Relaxed structures: Sc2GeTe4

Shear strain was applied to Sc2GeTe4 between [1-100] and [0001]. The strain is the decrease of the right angle between them, in hundredths of a radian. Indices refer to the conventional cell of the ordered crystal (R3m). Only the atoms relaxed in the strained cells.

Sc2GeTe4 (R3m), +4.5% shear strain between [1-100] and [0001], relaxed in rev-vdW-DF2 (VASP):
{"group": "Cm", "cell": {"a": 7.061, "b": 4.076, "c": 14.147, "beta": 96.99}, "sites": [["Ge", "2a", 0.0772, 0.5, 0.7125], ["Sc", "2a", 0.0031, 0, 0.0048], ["Sc", "2a", 0.4133, 0, 0.2699], ["Te", "2a", 0.1083, 0, 0.3823], ["Te", "2a", 0.2073, 0.5, 0.1356], ["Te", "2a", 0.3069, 0, 0.8888], ["Te", "2a", 0.3839, 0.5, 0.6061]]}
